Relaxed structures: LiAlS2

In LiAlS2, one Al atom in 7 was replaced by Mg, Sn or Pb. All runs used one cell of 28 atoms, in which the atoms and the lattice relaxed.

Mg substituting for Al in LiAlS2 (R3m), 1 in 7, spin-polarized, relaxed in PBEsol (VASP):
{"group": "R3", "cell": {"a": 9.902, "c": 19.491}, "sites": [["Al", "9b", 0.0507, 0.2382, 0.3187], ["Al", "9b", 0.1381, 0.7092, 0.6507], ["Li", "3a", 0, 0, 0.1366], ["Li", "9b", 0.0471, 0.2402, 0.8064], ["Li", "9b", 0.1412, 0.7171, 0.137], ["Mg", "3a", 0, 0, 0.6537], ["S", "3a", 0, 0, 0.2695], ["S", "3a", 0, 0, 0.7726], ["S", "9b", 0.0431, 0.2383, 0.9367], ["S", "9b", 0.0499, 0.2378, 0.4291], ["S", "9b", 0.1311, 0.7178, 0.2664], ["S", "9b", 0.1446, 0.7167, 0.7609]]}

Sn substituting for Al in LiAlS2 (R3m), 1 in 7, spin-polarized, relaxed in PBEsol (VASP):
{"group": "R3", "cell": {"a": 10.071, "c": 19.216}, "sites": [["Al", "9b", 0.0452, 0.2323, 0.3191], ["Al", "9b", 0.1392, 0.704, 0.6513], ["Li", "3a", 0, 0, 0.1325], ["Li", "9b", 0.0497, 0.248, 0.8041], ["Li", "9b", 0.1422, 0.7156, 0.1328], ["S", "3a", 0, 0, 0.2684], ["S", "3a", 0, 0, 0.7834], ["S", "9b", 0.0401, 0.2368, 0.9363], ["S", "9b", 0.0485, 0.2379, 0.4302], ["S", "9b", 0.1206, 0.7212, 0.2658], ["S", "9b", 0.1431, 0.7146, 0.7622], ["Sn", "3a", 0, 0, 0.6599]]}

Pb substituting for Al in LiAlS2 (R3m), 1 in 7, spin-polarized, relaxed in PBEsol (VASP):
{"group": "R3", "cell": {"a": 10.023, "c": 19.495}, "sites": [["Al", "9b", 0.038, 0.8044, 0.8744], ["Al", "9b", 0.148, 0.4331, 0.2062], ["Li", "3a", 0, 0, 0.7282], ["Li", "9b", 0.052, 0.8114, 0.3924], ["Li", "9b", 0.1315, 0.4145, 0.7164], ["Pb", "3a", 0, 0, 0.1843], ["S", "3a", 0, 0, 0.0545], ["S", "3a", 0, 0, 0.59], ["S", "9b", 0.05, 0.8089, 0.7648], ["S", "9b", 0.0537, 0.7894, 0.2596], ["S", "9b", 0.1353, 0.428, 0.5873], ["S", "9b", 0.1449, 0.4256, 0.0966]]}
